Relaxed structures: GaBi

The crystal structure of GaBi was changed from CsCl type to CuPt type or NiAs type. The composition was held, and the atoms and the lattice relaxed within each structure's symmetry.

GaBi (Pm-3m), unstable to distortion according to a learned potential, relaxed in LDA:
{"group": "Pm-3m", "cell": {"a": 3.623}, "sites": [["Bi", "1b", 0.5, 0.5, 0.5], ["Ga", "1a", 0, 0, 0]]}

GaBi (R-3m), unstable to distortion according to a learned potential, relaxed in LDA:
{"group": "R-3m", "cell": {"a": 3.402, "c": 14.837}, "sites": [["Bi", "3b", 0, 0, 0.5], ["Ga", "3a", 0, 0, 0]]}

GaBi (P63/mmc), relaxed in LDA:
{"group": "P6_3/mmc", "cell": {"a": 3.984, "c": 7.253}, "sites": [["Bi", "2c", "1/3", "2/3", 0.25], ["Ga", "2a", 0, 0, 0]]}
